Relaxed structures: Mg15CuPb8

A second Cu atom was put on Mg sites at different distances from the first, in Cu-doped Mg2Pb. All runs used one cell of 24 atoms, in which the atoms and the lattice relaxed.

Mg15CuPb8 (F-43m), relaxed in PBEsol (VASP):
{"group": "F-43m", "cell": {"a": 13.567}, "sites": [["Cu", "4d", 0.25, 0.25, 0.75], ["Mg", "4a", 0, 0, 0], ["Mg", "4b", 0, 0, 0.5], ["Mg", "4c", 0.25, 0.25, 0.25], ["Mg", "24f", 0, 0, 0.2519], ["Mg", "24g", 0.0041, 0.25, 0.75], ["Pb", "16e", 0.1253, 0.1253, 0.1253], ["Pb", "16e", 0.1283, 0.1283, 0.6283]]}

Mg15CuPb8 (F-43m), relaxed in r2SCAN (VASP):
{"group": "F-43m", "cell": {"a": 13.57}, "sites": [["Cu", "4d", 0.25, 0.25, 0.75], ["Mg", "4a", 0, 0, 0], ["Mg", "4b", 0, 0, 0.5], ["Mg", "4c", 0.25, 0.25, 0.25], ["Mg", "24f", 0, 0, 0.2515], ["Mg", "24g", 0.0046, 0.25, 0.75], ["Pb", "16e", 0.1253, 0.1253, 0.1253], ["Pb", "16e", 0.1275, 0.1275, 0.6275]]}

Mg7CuPb4 (Imm2), close pair, relaxed in PBEsol (VASP):
{"group": "Imm2", "cell": {"a": 9.357, "b": 9.528, "c": 13.722}, "sites": [["Cu", "2a", 0, 0, 0.5938], ["Cu", "2a", 0, 0, 0.906], ["Mg", "2a", 0, 0, 0.1273], ["Mg", "2a", 0, 0, 0.3729], ["Mg", "2b", 0, 0.5, 0.139], ["Mg", "2b", 0, 0.5, 0.3609], ["Mg", "2b", 0, 0.5, 0.6167], ["Mg", "2b", 0, 0.5, 0.8834], ["Mg", "8e", 0.2352, 0.2416, 0.8742], ["Mg", "8e", 0.2352, 0.2418, 0.6258], ["Pb", "4c", 0.1947, 0, 0.7499], ["Pb", "4c", 0.2432, 0.5, 0.7501], ["Pb", "4d", 0, 0.2516, 0.0113], ["Pb", "4d", 0, 0.2518, 0.4887]]}

Mg7CuPb4 (Imm2), middle pair, relaxed in PBEsol (VASP):
{"group": "Imm2", "cell": {"a": 9.525, "b": 9.558, "c": 13.465}, "sites": [["Cu", "2a", 0, 0, 0.6273], ["Cu", "2b", 0, 0.5, 0.1304], ["Mg", "2a", 0, 0, 0.1232], ["Mg", "2a", 0, 0, 0.3783], ["Mg", "2a", 0, 0, 0.8718], ["Mg", "2b", 0, 0.5, 0.3687], ["Mg", "2b", 0, 0.5, 0.6227], ["Mg", "2b", 0, 0.5, 0.8782], ["Mg", "8e", 0.2493, 0.2454, 0.6247], ["Mg", "8e", 0.2494, 0.2473, 0.8751], ["Pb", "4c", 0.2484, 0, 0.7425], ["Pb", "4c", 0.2498, 0.5, 0.7498], ["Pb", "4d", 0, 0.2439, 0.5031], ["Pb", "4d", 0, 0.2575, 0.0046]]}

Mg7CuPb4 (Fd-3m), far pair, relaxed in PBEsol (VASP):
{"group": "Fd-3m", "origin": 2, "cell": {"a": 13.485}, "sites": [["Cu", "8b", 0.125, 0.125, 0.625], ["Mg", "8a", 0.125, 0.125, 0.125], ["Mg", "48f", 0.12, 0.375, 0.875], ["Pb", "16c", 0, 0, 0], ["Pb", "16d", 0, 0, 0.5]]}

Mg7CuPb4 (Fd-3m), far pair, relaxed in r2SCAN (VASP):
{"group": "Fd-3m", "origin": 2, "cell": {"a": 13.495}, "sites": [["Cu", "8b", 0.125, 0.125, 0.625], ["Mg", "8a", 0.125, 0.125, 0.125], ["Mg", "48f", 0.1205, 0.375, 0.875], ["Pb", "16c", 0, 0, 0], ["Pb", "16d", 0, 0, 0.5]]}
